Trigonal Zn2Ga2Se5 from first principles

Zn2Ga2Se5 was built from Zn2Ga2Te5 (P-3m1; itself made from Ge2Sb2Te5 by substitution) by replacing Te by Se.

The geometry is from PBE+D3(BJ) (VASP, 450 eV cutoff) under symmetry constraints.

Computing times, on virtual CPUs of a shared server
Method | k-points | One run
PBE+D3(BJ) (VASP) | 11×11×3 | 2.7 min on 1 CPU
One run is the wall time to compute the 9-atom cell from scratch, at fixed geometry with those k-points, plus any analysis of its bands, orbitals and charges, which differs between methods.

A machine-learned potential finds that this structure, once disturbed, distorts and gains at least 91 meV per atom. The density of states is a broadened average over interpolated bands, and can be 20% or more from the value at the Fermi level itself.

Property | PBE+D3(BJ)
Formation energy (eV/atom) | −0.436
Volume per atom (Å³) | 20.06
Density of states at E_F (states/eV per atom) | 0.26

It has no band gap in PBE+D3(BJ), and the states at the Fermi level are mainly Se p.

data_Zn2Ga2Se5
_symmetry_space_group_name_H-M 'P-3m1'
_symmetry_Int_Tables_number 164
_cell_length_a 3.73
_cell_length_b 3.73
_cell_length_c 14.985
_cell_angle_alpha 90
_cell_angle_beta 90
_cell_angle_gamma 120
loop_
_atom_site_label
_atom_site_fract_x
_atom_site_fract_y
_atom_site_fract_z
Zn1 0.6667 0.3333 0.1026
Ga1 0 0 0.3225
Se1 0 0 0
Se2 0.3333 0.6667 0.2039
Se3 0.6667 0.3333 0.4063